Relaxed structures: Bi2RuFeO6

A uniaxial stress strained Bi2RuFeO6 along [0001]. Positive strain is tensile. The atoms and the rest of the lattice relaxed, so that the only stress is the imposed one.

Bi2RuFeO6 (R3), -3% uniaxial strain along [0001], spin-polarized, relaxed in PBE (Quantum ESPRESSO):
{"group": "R3", "cell": {"a": 5.702, "c": 13.421}, "sites": [["Bi", "3a", 0, 0, 0.4896], ["Bi", "3a", 0, 0, 0.993], ["Fe", "3a", 0, 0, 0.2248], ["O", "9b", 0.0902, 0.7357, 0.7865], ["O", "9b", 0.0924, 0.3485, 0.2903], ["Ru", "3a", 0, 0, 0.7161]]}

Bi2RuFeO6 (R3), -1.5% uniaxial strain along [0001], spin-polarized, relaxed in PBE (Quantum ESPRESSO):
{"group": "R3", "cell": {"a": 5.683, "c": 13.628}, "sites": [["Bi", "3a", 0, 0, 0.4914], ["Bi", "3a", 0, 0, 0.9956], ["Fe", "3a", 0, 0, 0.2248], ["O", "9b", 0.0908, 0.7371, 0.7861], ["O", "9b", 0.0938, 0.349, 0.2896], ["Ru", "3a", 0, 0, 0.7151]]}

Bi2RuFeO6 (R3), +1.5% uniaxial strain along [0001], spin-polarized, relaxed in PBE (Quantum ESPRESSO):
{"group": "R3", "cell": {"a": 5.645, "c": 14.043}, "sites": [["Bi", "3a", 0, 0, 0.0003], ["Bi", "3a", 0, 0, 0.4944], ["Fe", "3a", 0, 0, 0.2248], ["O", "9b", 0.0913, 0.7398, 0.7854], ["O", "9b", 0.0962, 0.3496, 0.2883], ["Ru", "3a", 0, 0, 0.7132]]}

Bi2RuFeO6 (R3), +3% uniaxial strain along [0001], spin-polarized, relaxed in PBE (Quantum ESPRESSO):
{"group": "R3", "cell": {"a": 5.626, "c": 14.251}, "sites": [["Bi", "3a", 0, 0, 0.0024], ["Bi", "3a", 0, 0, 0.4958], ["Fe", "3a", 0, 0, 0.2248], ["O", "9b", 0.0913, 0.741, 0.7851], ["O", "9b", 0.0973, 0.3497, 0.2878], ["Ru", "3a", 0, 0, 0.7123]]}

Bi2RuFeO6 (R3), +3% uniaxial strain along [0001], other dimensions held, spin-polarized, relaxed in PBE (Quantum ESPRESSO):
{"group": "R3", "cell": {"a": 5.663, "c": 14.251}, "sites": [["Bi", "3a", 0, 0, 0.5036], ["Bi", "3a", 0, 0, 0.9965], ["Fe", "3a", 0, 0, 0.7741], ["O", "9b", 0.0166, 0.5924, 0.5488], ["O", "9b", 0.0168, 0.4313, 0.0458], ["Ru", "3a", 0, 0, 0.288]]}
